Relaxed structures: Mg5Zn3O8

In Mg5Zn3O8, one Mg atom in 10 (site 2 of 2) was replaced by Al, Cu or Cd. All runs used one cell of 32 atoms, in which the atoms and the lattice relaxed.

Mg5Zn3O8 (I4/mmm), relaxed in r2SCAN (our DFT code):
{"group": "I4/mmm", "cell": {"a": 5.984, "c": 8.457}, "sites": [["Mg", "2b", 0, 0, 0.5], ["Mg", "8f", 0.25, 0.25, 0.25], ["O", "4d", 0, 0.5, 0.25], ["O", "4e", 0, 0, 0.2527], ["O", "8h", 0.2478, 0.2478, 0.5], ["Zn", "2a", 0, 0, 0], ["Zn", "4c", 0, 0.5, 0]]}

Mg5Zn3O8 (I4/mmm), relaxed in vdW-DF3-opt2 (Quantum ESPRESSO):
{"group": "I4/mmm", "cell": {"a": 6.016, "c": 8.502}, "sites": [["Mg", "2b", 0, 0, 0.5], ["Mg", "8f", 0.25, 0.25, 0.25], ["O", "4d", 0, 0.5, 0.25], ["O", "4e", 0, 0, 0.2533], ["O", "8h", 0.2475, 0.2475, 0.5], ["Zn", "2a", 0, 0, 0], ["Zn", "4c", 0, 0.5, 0]]}

Mg5Zn3O8 (I4/mmm), relaxed in LDA (GPAW):
{"group": "I4/mmm", "cell": {"a": 5.912, "c": 8.355}, "sites": [["Mg", "2b", 0, 0, 0.5], ["Mg", "8f", 0.25, 0.25, 0.25], ["O", "4d", 0, 0.5, 0.25], ["O", "4e", 0, 0, 0.2526], ["O", "8h", 0.2484, 0.2484, 0.5], ["Zn", "2a", 0, 0, 0], ["Zn", "4c", 0, 0.5, 0]]}

Mg5Zn3O8 (I4/mmm), relaxed in r2SCAN+D3(BJ)-ATM (our DFT code):
{"group": "I4/mmm", "cell": {"a": 5.968, "c": 8.433}, "sites": [["Mg", "2b", 0, 0, 0.5], ["Mg", "8f", 0.25, 0.25, 0.25], ["O", "4d", 0, 0.5, 0.25], ["O", "4e", 0, 0, 0.2528], ["O", "8h", 0.2478, 0.2478, 0.5], ["Zn", "2a", 0, 0, 0], ["Zn", "4c", 0, 0.5, 0]]}

Mg5Zn3O8 (I4/mmm), relaxed in HSE06 (our DFT code):
{"group": "I4/mmm", "cell": {"a": 5.985, "c": 8.458}, "sites": [["Mg", "2b", 0, 0, 0.5], ["Mg", "8f", 0.25, 0.25, 0.25], ["O", "4d", 0, 0.5, 0.25], ["O", "4e", 0, 0, 0.2526], ["O", "8h", 0.2478, 0.2478, 0.5], ["Zn", "2a", 0, 0, 0], ["Zn", "4c", 0, 0.5, 0]]}

Mg5Zn3O8 (I4/mmm), relaxed in HISS (our DFT code):
{"group": "I4/mmm", "cell": {"a": 5.959, "c": 8.423}, "sites": [["Mg", "2b", 0, 0, 0.5], ["Mg", "8f", 0.25, 0.25, 0.25], ["O", "4d", 0, 0.5, 0.25], ["O", "4e", 0, 0, 0.2523], ["O", "8h", 0.2481, 0.2481, 0.5], ["Zn", "2a", 0, 0, 0], ["Zn", "4c", 0, 0.5, 0]]}

Al substituting for Mg (site 2 of 2) in Mg5Zn3O8 (I4/mmm), 1 in 10, spin-polarized, relaxed in r2SCAN (our DFT code):
{"group": "P4/mmm", "cell": {"a": 6.015, "c": 8.471}, "sites": [["Al", "1b", 0, 0, 0.5], ["Mg", "1c", 0.5, 0.5, 0], ["Mg", "8r", 0.2495, 0.2495, 0.2502], ["O", "2g", 0, 0, 0.2663], ["O", "2h", 0.5, 0.5, 0.2493], ["O", "4i", 0, 0.5, 0.2507], ["O", "4j", 0.2502, 0.2502, 0], ["O", "4k", 0.2283, 0.2283, 0.5], ["Zn", "1a", 0, 0, 0], ["Zn", "1d", 0.5, 0.5, 0.5], ["Zn", "2e", 0, 0.5, 0.5], ["Zn", "2f", 0, 0.5, 0]]}

Al substituting for Mg (site 2 of 2) in Mg5Zn3O8 (I4/mmm), 1 in 10, spin-polarized, relaxed in PBEsol (our DFT code):
{"group": "P4/mmm", "cell": {"a": 6.022, "c": 8.476}, "sites": [["Al", "1b", 0, 0, 0.5], ["Mg", "1c", 0.5, 0.5, 0], ["Mg", "8r", 0.2494, 0.2494, 0.2502], ["O", "2g", 0, 0, 0.2667], ["O", "2h", 0.5, 0.5, 0.2506], ["O", "4i", 0, 0.5, 0.2505], ["O", "4j", 0.25, 0.25, 0], ["O", "4k", 0.2292, 0.2292, 0.5], ["Zn", "1a", 0, 0, 0], ["Zn", "1d", 0.5, 0.5, 0.5], ["Zn", "2e", 0, 0.5, 0.5], ["Zn", "2f", 0, 0.5, 0]]}

Al substituting for Mg (site 2 of 2) in Mg5Zn3O8 (I4/mmm), 1 in 10, spin-polarized, relaxed in r2SCAN+D3(BJ)-ATM (our DFT code):
{"group": "P4/mmm", "cell": {"a": 5.998, "c": 8.448}, "sites": [["Al", "1b", 0, 0, 0.5], ["Mg", "1c", 0.5, 0.5, 0], ["Mg", "8r", 0.2496, 0.2496, 0.2501], ["O", "2g", 0, 0, 0.2662], ["O", "2h", 0.5, 0.5, 0.2491], ["O", "4i", 0, 0.5, 0.2506], ["O", "4j", 0.2502, 0.2502, 0], ["O", "4k", 0.2285, 0.2285, 0.5], ["Zn", "1a", 0, 0, 0], ["Zn", "1d", 0.5, 0.5, 0.5], ["Zn", "2e", 0, 0.5, 0.5], ["Zn", "2f", 0, 0.5, 0]]}

Al substituting for Mg (site 2 of 2) in Mg5Zn3O8 (I4/mmm), 1 in 10, spin-polarized, relaxed in HSE06 (our DFT code):
{"group": "P4/mmm", "cell": {"a": 6.02, "c": 8.467}, "sites": [["Al", "1b", 0, 0, 0.5], ["Mg", "1c", 0.5, 0.5, 0], ["Mg", "8r", 0.2494, 0.2494, 0.2501], ["O", "2g", 0, 0, 0.2665], ["O", "2h", 0.5, 0.5, 0.2507], ["O", "4i", 0, 0.5, 0.2501], ["O", "4j", 0.2502, 0.2502, 0], ["O", "4k", 0.2287, 0.2287, 0.5], ["Zn", "1a", 0, 0, 0], ["Zn", "1d", 0.5, 0.5, 0.5], ["Zn", "2e", 0, 0.5, 0.5], ["Zn", "2f", 0, 0.5, 0]]}

Cu substituting for Mg (site 2 of 2) in Mg5Zn3O8 (I4/mmm), 1 in 10, spin-polarized, relaxed in r2SCAN (our DFT code):
{"group": "Cmmm", "cell": {"a": 8.416, "b": 8.547, "c": 8.442}, "sites": [["Cu", "2c", 0, 0.5, 0.5], ["Mg", "2a", 0, 0, 0], ["Mg", "8n", 0, 0.2489, 0.2518], ["Mg", "8o", 0.2489, 0.5, 0.2506], ["O", "4g", 0.25, 0.5, 0], ["O", "4h", 0.2373, 0.5, 0.5], ["O", "4i", 0, 0.2486, 0], ["O", "4j", 0, 0.2333, 0.5], ["O", "4k", 0, 0, 0.2444], ["O", "4l", 0, 0.5, 0.2537], ["O", "8m", 0.25, 0.25, 0.2506], ["Zn", "2b", 0, 0.5, 0], ["Zn", "2d", 0, 0, 0.5], ["Zn", "4e", 0.25, 0.25, 0], ["Zn", "4f", 0.25, 0.25, 0.5]]}

Cu substituting for Mg (site 2 of 2) in Mg5Zn3O8 (I4/mmm), 1 in 10, spin-polarized, relaxed in PBEsol (our DFT code):
{"group": "Cmmm", "cell": {"a": 8.426, "b": 8.548, "c": 8.449}, "sites": [["Cu", "2c", 0, 0.5, 0.5], ["Mg", "2a", 0, 0, 0], ["Mg", "8n", 0, 0.2492, 0.252], ["Mg", "8o", 0.2489, 0.5, 0.2509], ["O", "4g", 0.2494, 0.5, 0], ["O", "4h", 0.2381, 0.5, 0.5], ["O", "4i", 0, 0.2494, 0], ["O", "4j", 0, 0.2327, 0.5], ["O", "4k", 0, 0, 0.2438], ["O", "4l", 0, 0.5, 0.2547], ["O", "8m", 0.25, 0.25, 0.2506], ["Zn", "2b", 0, 0.5, 0], ["Zn", "2d", 0, 0, 0.5], ["Zn", "4e", 0.25, 0.25, 0], ["Zn", "4f", 0.25, 0.25, 0.5]]}

Cu substituting for Mg (site 2 of 2) in Mg5Zn3O8 (I4/mmm), 1 in 10, spin-polarized, relaxed in r2SCAN+D3(BJ)-ATM (our DFT code):
{"group": "Cmmm", "cell": {"a": 8.394, "b": 8.52, "c": 8.419}, "sites": [["Cu", "2c", 0, 0.5, 0.5], ["Mg", "2a", 0, 0, 0], ["Mg", "8n", 0, 0.249, 0.2517], ["Mg", "8o", 0.2489, 0.5, 0.2505], ["O", "4g", 0.2498, 0, 0], ["O", "4h", 0.2373, 0.5, 0.5], ["O", "4i", 0, 0.2485, 0], ["O", "4j", 0, 0.2336, 0.5], ["O", "4k", 0, 0, 0.2445], ["O", "4l", 0, 0.5, 0.2536], ["O", "8m", 0.25, 0.25, 0.2506], ["Zn", "2b", 0, 0.5, 0], ["Zn", "2d", 0, 0, 0.5], ["Zn", "4e", 0.25, 0.25, 0], ["Zn", "4f", 0.25, 0.25, 0.5]]}

Cu substituting for Mg (site 2 of 2) in Mg5Zn3O8 (I4/mmm), 1 in 10, spin-polarized, relaxed in HSE06 (our DFT code):
{"group": "Cmmm", "cell": {"a": 8.419, "b": 8.556, "c": 8.437}, "sites": [["Cu", "2c", 0, 0.5, 0.5], ["Mg", "2a", 0, 0, 0], ["Mg", "8n", 0, 0.2487, 0.2516], ["Mg", "8o", 0.2488, 0.5, 0.2505], ["O", "4g", 0.2499, 0, 0], ["O", "4h", 0.2363, 0.5, 0.5], ["O", "4i", 0, 0.2484, 0], ["O", "4j", 0, 0.2338, 0.5], ["O", "4k", 0, 0, 0.2449], ["O", "4l", 0, 0.5, 0.2544], ["O", "8m", 0.25, 0.25, 0.2505], ["Zn", "2b", 0, 0.5, 0], ["Zn", "2d", 0, 0, 0.5], ["Zn", "4e", 0.25, 0.25, 0], ["Zn", "4f", 0.25, 0.25, 0.5]]}

Cu substituting for Mg (site 2 of 2) in Mg5Zn3O8 (I4/mmm), 1 in 10, spin-polarized, relaxed in HISS (our DFT code):
{"group": "Cmmm", "cell": {"a": 8.381, "b": 8.517, "c": 8.401}, "sites": [["Cu", "2c", 0, 0.5, 0.5], ["Mg", "2a", 0, 0, 0], ["Mg", "8n", 0, 0.2487, 0.2515], ["Mg", "8o", 0.2488, 0.5, 0.2504], ["O", "4g", 0.2499, 0.5, 0], ["O", "4h", 0.2363, 0.5, 0.5], ["O", "4i", 0, 0.2487, 0], ["O", "4j", 0, 0.2338, 0.5], ["O", "4k", 0, 0, 0.2453], ["O", "4l", 0, 0.5, 0.2542], ["O", "8m", 0.25, 0.25, 0.2505], ["Zn", "2b", 0, 0.5, 0], ["Zn", "2d", 0, 0, 0.5], ["Zn", "4e", 0.25, 0.25, 0], ["Zn", "4f", 0.25, 0.25, 0.5]]}

Cd substituting for Mg (site 2 of 2) in Mg5Zn3O8 (I4/mmm), 1 in 10, relaxed in r2SCAN (our DFT code):
{"group": "P4/mmm", "cell": {"a": 6.042, "c": 8.541}, "sites": [["Cd", "1b", 0, 0, 0.5], ["Mg", "1c", 0.5, 0.5, 0], ["Mg", "8r", 0.2527, 0.2527, 0.2467], ["O", "2g", 0, 0, 0.2374], ["O", "2h", 0.5, 0.5, 0.2422], ["O", "4i", 0, 0.5, 0.2508], ["O", "4j", 0.2542, 0.2542, 0], ["O", "4k", 0.2607, 0.2607, 0.5], ["Zn", "1a", 0, 0, 0], ["Zn", "1d", 0.5, 0.5, 0.5], ["Zn", "2e", 0, 0.5, 0.5], ["Zn", "2f", 0, 0.5, 0]]}

Cd substituting for Mg (site 2 of 2) in Mg5Zn3O8 (I4/mmm), 1 in 10, relaxed in PBEsol (our DFT code):
{"group": "P4/mmm", "cell": {"a": 6.046, "c": 8.544}, "sites": [["Cd", "1b", 0, 0, 0.5], ["Mg", "1c", 0.5, 0.5, 0], ["Mg", "8r", 0.2525, 0.2525, 0.247], ["O", "2g", 0, 0, 0.2377], ["O", "2h", 0.5, 0.5, 0.2425], ["O", "4i", 0, 0.5, 0.2509], ["O", "4j", 0.2539, 0.2539, 0], ["O", "4k", 0.2607, 0.2607, 0.5], ["Zn", "1a", 0, 0, 0], ["Zn", "1d", 0.5, 0.5, 0.5], ["Zn", "2e", 0, 0.5, 0.5], ["Zn", "2f", 0, 0.5, 0]]}

Cd substituting for Mg (site 2 of 2) in Mg5Zn3O8 (I4/mmm), 1 in 10, relaxed in vdW-DF3-opt2 (Quantum ESPRESSO):
{"group": "P4/mmm", "cell": {"a": 6.076, "c": 8.588}, "sites": [["Cd", "1b", 0, 0, 0.5], ["Mg", "1c", 0.5, 0.5, 0], ["Mg", "8r", 0.2527, 0.2527, 0.2468], ["O", "2g", 0, 0, 0.2373], ["O", "2h", 0.5, 0.5, 0.2417], ["O", "4i", 0, 0.5, 0.2509], ["O", "4j", 0.2546, 0.2546, 0], ["O", "4k", 0.2609, 0.2609, 0.5], ["Zn", "1a", 0, 0, 0], ["Zn", "1d", 0.5, 0.5, 0.5], ["Zn", "2e", 0, 0.5, 0.5], ["Zn", "2f", 0, 0.5, 0]]}

Cd substituting for Mg (site 2 of 2) in Mg5Zn3O8 (I4/mmm), 1 in 10, relaxed in LDA (GPAW):
{"group": "P4/mmm", "cell": {"a": 5.967, "c": 8.435}, "sites": [["Cd", "1b", 0, 0, 0.5], ["Mg", "1c", 0.5, 0.5, 0], ["Mg", "8r", 0.2525, 0.2525, 0.247], ["O", "2g", 0, 0, 0.2373], ["O", "2h", 0.5, 0.5, 0.2427], ["O", "4i", 0, 0.5, 0.251], ["O", "4j", 0.2536, 0.2536, 0], ["O", "4k", 0.2611, 0.2611, 0.5], ["Zn", "1a", 0, 0, 0], ["Zn", "1d", 0.5, 0.5, 0.5], ["Zn", "2e", 0, 0.5, 0.5], ["Zn", "2f", 0, 0.5, 0]]}

Cd substituting for Mg (site 2 of 2) in Mg5Zn3O8 (I4/mmm), 1 in 10, relaxed in r2SCAN+D3(BJ)-ATM (our DFT code):
{"group": "P4/mmm", "cell": {"a": 6.026, "c": 8.518}, "sites": [["Cd", "1b", 0, 0, 0.5], ["Mg", "1c", 0.5, 0.5, 0], ["Mg", "8r", 0.2527, 0.2527, 0.2468], ["O", "2g", 0, 0, 0.2374], ["O", "2h", 0.5, 0.5, 0.2423], ["O", "4i", 0, 0.5, 0.2508], ["O", "4j", 0.2542, 0.2542, 0], ["O", "4k", 0.2607, 0.2607, 0.5], ["Zn", "1a", 0, 0, 0], ["Zn", "1d", 0.5, 0.5, 0.5], ["Zn", "2e", 0, 0.5, 0.5], ["Zn", "2f", 0, 0.5, 0]]}

Cd substituting for Mg (site 2 of 2) in Mg5Zn3O8 (I4/mmm), 1 in 10, relaxed in HSE06 (our DFT code):
{"group": "P4/mmm", "cell": {"a": 6.043, "c": 8.542}, "sites": [["Cd", "1b", 0, 0, 0.5], ["Mg", "1c", 0.5, 0.5, 0], ["Mg", "8r", 0.2527, 0.2527, 0.2466], ["O", "2g", 0, 0, 0.2378], ["O", "2h", 0.5, 0.5, 0.2423], ["O", "4i", 0, 0.5, 0.2507], ["O", "4j", 0.2542, 0.2542, 0], ["O", "4k", 0.2602, 0.2602, 0.5], ["Zn", "1a", 0, 0, 0], ["Zn", "1d", 0.5, 0.5, 0.5], ["Zn", "2e", 0, 0.5, 0.5], ["Zn", "2f", 0, 0.5, 0]]}

Cd substituting for Mg (site 2 of 2) in Mg5Zn3O8 (I4/mmm), 1 in 10, relaxed in HISS (our DFT code):
{"group": "P4/mmm", "cell": {"a": 6.016, "c": 8.505}, "sites": [["Cd", "1b", 0, 0, 0.5], ["Mg", "1c", 0.5, 0.5, 0], ["Mg", "8r", 0.2527, 0.2527, 0.2466], ["O", "2g", 0, 0, 0.2378], ["O", "2h", 0.5, 0.5, 0.2426], ["O", "4i", 0, 0.5, 0.2507], ["O", "4j", 0.2539, 0.2539, 0], ["O", "4k", 0.2601, 0.2601, 0.5], ["Zn", "1a", 0, 0, 0], ["Zn", "1d", 0.5, 0.5, 0.5], ["Zn", "2e", 0, 0.5, 0.5], ["Zn", "2f", 0, 0.5, 0]]}
